Relaxed structures: W2TiMoTe8

One point defect at a time was put into W2TiMoTe8: Te vacancy (next to 2 Mo and 1 W); W vacancy (site 1 of 2); Te-on-W antisite (site 1 of 2). The perfect cell has 24 atoms. Its lattice was held, and the atoms relaxed.

A neutral Te vacancy (next to 2 Mo and 1 W) in W2TiMoTe8 (Pmm2), 24-atom cell, relaxed in r2SCAN+rVV10:
23
Lattice="7.147 0 0 -3.5735 0 -6.2333 0 14.0367 0" pbc="T T T"
W -1.787 7.007 -5.265
W 1.787 7.016 -5.267
Te -1.787 1.839 -5.209
Te 1.787 1.756 -5.161
Te 1.787 12.254 -5.221
Te 0.001 5.281 -4.154
Te 3.573 5.281 -4.154
Te 0 8.757 -4.158
Te 3.574 8.757 -4.158
Mo -0.078 14.034 -4.239
Mo 3.651 14.034 -4.239
Te 0.035 1.743 -2.123
Te 3.538 1.743 -2.123
Te 0 12.286 -2.084
Te 3.573 12.286 -2.084
Ti -0.001 7.019 -1.939
Ti 3.574 7.019 -1.939
W 5.36 0.011 -1.031
Te 1.787 5.159 -1.032
Te 5.36 5.153 -1.029
Te 1.787 8.881 -1.023
Te 5.36 8.884 -1.026
W 1.787 0.013 -0.946

A neutral Te vacancy (next to 2 Mo and 1 W) in W2TiMoTe8 (Pmm2), 24-atom cell, relaxed in rVV10:
23
Lattice="7.2615 0 0 -3.6308 0 -6.3285 0 14.0698 0" pbc="T T T"
Te -1.815 1.886 -5.285
W -1.815 7.027 -5.343
W 1.815 7.034 -5.346
Te 1.815 12.252 -5.297
Te 1.815 1.777 -5.24
Mo -0.093 14.061 -4.314
Mo 3.724 14.061 -4.314
Te 0.001 5.272 -4.215
Te 3.63 5.272 -4.215
Te 0 8.807 -4.22
Te 3.631 8.807 -4.22
Te 0.036 1.76 -2.152
Te 3.595 1.76 -2.152
Te 0.001 12.285 -2.117
Te 3.63 12.285 -2.117
Ti -0.001 7.038 -1.973
Ti 3.632 7.038 -1.973
Te 5.446 5.145 -1.05
Te 1.815 5.154 -1.053
W 5.446 0.005 -1.043
Te 1.815 8.926 -1.045
Te 5.446 8.927 -1.049
W 1.815 0.003 -0.936

A neutral W vacancy (site 1 of 2) in W2TiMoTe8 (Pmm2), 24-atom cell, relaxed in r2SCAN+rVV10:
{"group": "Amm2", "cell": {"a": 14.037, "b": 7.147, "c": 12.467}, "sites": [["Mo", "4d", 0, 0.2401, 0.5858], ["Te", "4c", 0.1232, 0, 0.1656], ["Te", "4c", 0.1322, 0, 0.6641], ["Te", "4c", 0.3669, 0, 0.8356], ["Te", "4c", 0.3674, 0, 0.3356], ["Te", "8f", 0.1219, 0.2495, 0.4143], ["Te", "8f", 0.3762, 0.2499, 0.0864], ["Ti", "4e", 0.5, 0.25, 0.9085], ["W", "2a", 0, 0, 0.8228], ["W", "2b", 0.5, 0, 0.1756], ["W", "2b", 0.5, 0, 0.6757]]}

A neutral W vacancy (site 1 of 2) in W2TiMoTe8 (Pmm2), 24-atom cell, relaxed in rVV10:
{"group": "Amm2", "cell": {"a": 14.07, "b": 7.262, "c": 12.657}, "sites": [["Mo", "4d", 0, 0.2404, 0.5858], ["Te", "4c", 0.1251, 0, 0.1658], ["Te", "4c", 0.1341, 0, 0.6639], ["Te", "4c", 0.3654, 0, 0.836], ["Te", "4c", 0.366, 0, 0.3361], ["Te", "8f", 0.1237, 0.2494, 0.4142], ["Te", "8f", 0.3746, 0.2498, 0.0861], ["Ti", "4e", 0.5, 0.2499, 0.9085], ["W", "2a", 0, 0, 0.8226], ["W", "2b", 0.5, 0, 0.1756], ["W", "2b", 0.5, 0, 0.6757]]}

A neutral Te-on-W antisite (site 1 of 2) in W2TiMoTe8 (Pmm2), 24-atom cell, relaxed in r2SCAN+rVV10:
{"group": "Amm2", "cell": {"a": 14.037, "b": 7.147, "c": 12.467}, "sites": [["Mo", "4d", 0, 0.2008, 0.0901], ["Te", "2a", 0, 0, 0.2785], ["Te", "4c", 0.113, 0, 0.6773], ["Te", "4c", 0.1651, 0, 0.1336], ["Te", "4c", 0.3659, 0, 0.8343], ["Te", "4c", 0.3679, 0, 0.3333], ["Te", "8f", 0.1311, 0.2462, 0.9309], ["Te", "8f", 0.3779, 0.247, 0.5843], ["Ti", "4e", 0.5, 0.249, 0.9059], ["W", "2a", 0, 0, 0.8619], ["W", "2b", 0.5, 0, 0.1734], ["W", "2b", 0.5, 0, 0.6765]]}

A neutral Te-on-W antisite (site 1 of 2) in W2TiMoTe8 (Pmm2), 24-atom cell, relaxed in rVV10:
{"group": "Amm2", "cell": {"a": 14.07, "b": 7.262, "c": 12.657}, "sites": [["Mo", "4d", 0, 0.1979, 0.0892], ["Te", "2a", 0, 0, 0.2778], ["Te", "4c", 0.1132, 0, 0.6795], ["Te", "4c", 0.1681, 0, 0.1357], ["Te", "4c", 0.3637, 0, 0.8334], ["Te", "4c", 0.3664, 0, 0.3326], ["Te", "8f", 0.1338, 0.2482, 0.9315], ["Te", "8f", 0.3768, 0.2464, 0.5828], ["Ti", "4e", 0.5, 0.2484, 0.9042], ["W", "2a", 0, 0, 0.8667], ["W", "2b", 0.5, 0, 0.1726], ["W", "2b", 0.5, 0, 0.6764]]}
